Relaxed structures: Ba3In2Ge4

Films of Ba3In2Ge4 were cut with (001) or (110) faces. Each has the bulk's composition, and bare surfaces. Indices refer to the conventional cell of the ordered crystal (C2/m). The in-plane lattice was held at the bulk's, and all atoms relaxed.

Ba3In2Ge4 (C2/m), relaxed in r2SCAN+SOC:
{"group": "C2/m", "cell": {"a": 13.393, "b": 4.45, "c": 9.471, "beta": 110.95}, "sites": [["Ba", "2a", 0, 0, 0], ["Ba", "4i", 0.1033, 0.5, 0.6803], ["Ge", "4i", 0.106, 0, 0.3955], ["Ge", "4i", 0.211, 0.5, 0.042], ["In", "4i", 0.201, 0.5, 0.3375]]}

The (001) surface of Ba3In2Ge4 (C2/m), 17.4 Å film, relaxed in r2SCAN:
18
Lattice="7.0612 0.0615 0 -1.4383 4.2102 0 0 0 28.6794" pbc="T T F"
Ge 2.359 3.157 6.516
Ba 5.485 1.874 6.83
In 1.983 0.678 7.278
Ge 0.504 0.172 9.505
Ba 2.514 3.21 10.045
Ge 5.649 1.93 10.214
Ba 0.813 0.278 12.721
In 4.613 1.576 12.884
Ge 2.503 3.206 13.46
Ge 6.208 2.121 15.22
In 4.098 3.751 15.796
Ba 2.275 0.777 15.958
Ge 3.062 3.397 18.466
Ba 6.197 2.117 18.635
Ge 2.584 0.883 19.174
In 1.104 0.377 21.401
Ba 3.226 3.453 21.849
Ge -0.71 2.108 22.163

The (001) surface of Ba3In2Ge4 (C2/m), 17.4 Å film, relaxed in PBEsol:
18
Lattice="6.8936 0.0096 0 -1.435 4.2005 0 0 0 28.6794" pbc="T T F"
Ge 2.363 3.153 6.627
Ba 5.407 1.847 6.927
In 1.981 0.677 7.381
Ge 0.475 0.162 9.565
Ba 2.418 3.171 10.116
Ge 5.509 1.882 10.261
Ba 0.791 0.27 12.743
In 4.476 1.529 12.883
Ge 2.382 3.159 13.502
Ge 6.083 2.078 15.177
In 3.99 3.708 15.796
Ba 2.217 0.757 15.936
Ge 2.957 3.356 18.418
Ba 6.048 2.066 18.563
Ge 2.532 0.865 19.114
In 1.026 0.35 21.298
Ba 3.058 3.39 21.752
Ge 6.103 2.085 22.053

The (001) surface of Ba3In2Ge4 (C2/m), 17.4 Å film, relaxed in r2SCAN+SOC:
18
Lattice="7.0562 0.0592 0 -1.4387 4.2113 0 0 0 28.6794" pbc="T T F"
Ge 2.354 3.155 6.517
Ba 5.48 1.872 6.83
In 1.98 0.676 7.28
Ge 0.502 0.171 9.506
Ba 2.509 3.208 10.044
Ge 5.643 1.928 10.213
Ba 0.811 0.277 12.721
In 4.608 1.574 12.882
Ge 2.501 3.206 13.462
Ge 6.202 2.119 15.218
In 4.095 3.75 15.798
Ba 2.274 0.777 15.958
Ge 3.06 3.397 18.466
Ba 6.194 2.116 18.635
Ge 2.583 0.883 19.173
In 1.106 0.378 21.399
Ba 3.223 3.453 21.85
Ge -0.707 2.11 22.163

The (110) surface of Ba3In2Ge4 (C2/m), 8.4 Å film, relaxed in r2SCAN:
18
Lattice="9.4686 -0.0464 0 -2.3646 6.6534 0 0 0 20.4914" pbc="T T F"
Ba 1.214 6.145 6.503
Ge 7.669 4.668 7.072
In 4.901 4.762 7.219
Ge 2.97 2.926 7.395
Ba -0.232 1.445 7.911
Ge 6.085 0.211 8.575
Ge -0.648 5.22 9.233
In 2.205 4.606 9.424
Ba 6.068 3.401 10.057
Ba 3.378 1.239 10.435
In 7.241 0.034 11.067
Ge -1.739 6.12 11.258
Ge 3.361 4.429 11.916
Ba 0.209 3.241 12.581
Ge 6.476 1.714 13.097
In 2.18 6.531 13.272
Ge -0.588 6.625 13.419
Ba 5.868 5.148 13.989

The (110) surface of Ba3In2Ge4 (C2/m), 8.4 Å film, relaxed in PBEsol:
18
Lattice="9.3267 -0.0037 0 -2.2999 6.4986 0 0 0 20.4914" pbc="T T F"
Ba 1.235 5.966 6.526
Ge 7.627 4.633 7.075
In 4.886 4.686 7.224
Ge 3.005 2.817 7.436
Ba -0.183 1.4 8.044
Ge 5.968 0.267 8.56
Ge -0.593 4.966 9.286
In 2.211 4.489 9.444
Ba 5.97 3.373 10.063
Ba 3.355 1.208 10.429
In 7.114 0.092 11.048
Ge -1.708 6.117 11.206
Ge 3.357 4.314 11.932
Ba 0.181 3.184 12.448
Ge 6.32 1.763 13.056
In 2.139 6.394 13.267
Ge -0.602 6.447 13.416
Ba 5.79 5.113 13.965

The (110) surface of Ba3In2Ge4 (C2/m), 8.4 Å film, relaxed in r2SCAN+SOC:
18
Lattice="9.4699 -0.0442 0 -2.3634 6.6486 0 0 0 20.4914" pbc="T T F"
Ba 1.216 6.141 6.503
Ge 7.672 4.669 7.071
In 4.905 4.761 7.217
Ge 2.973 2.924 7.393
Ba -0.23 1.444 7.914
Ge 6.086 0.209 8.578
Ge -0.647 5.21 9.234
In 2.205 4.6 9.422
Ba 6.068 3.403 10.056
Ba 3.381 1.236 10.436
In 7.243 0.039 11.069
Ge -1.738 6.121 11.257
Ge 3.362 4.43 11.913
Ba 0.208 3.239 12.577
Ge 6.475 1.715 13.098
In 2.18 6.527 13.274
Ge -0.588 6.618 13.42
Ba 5.868 5.146 13.988
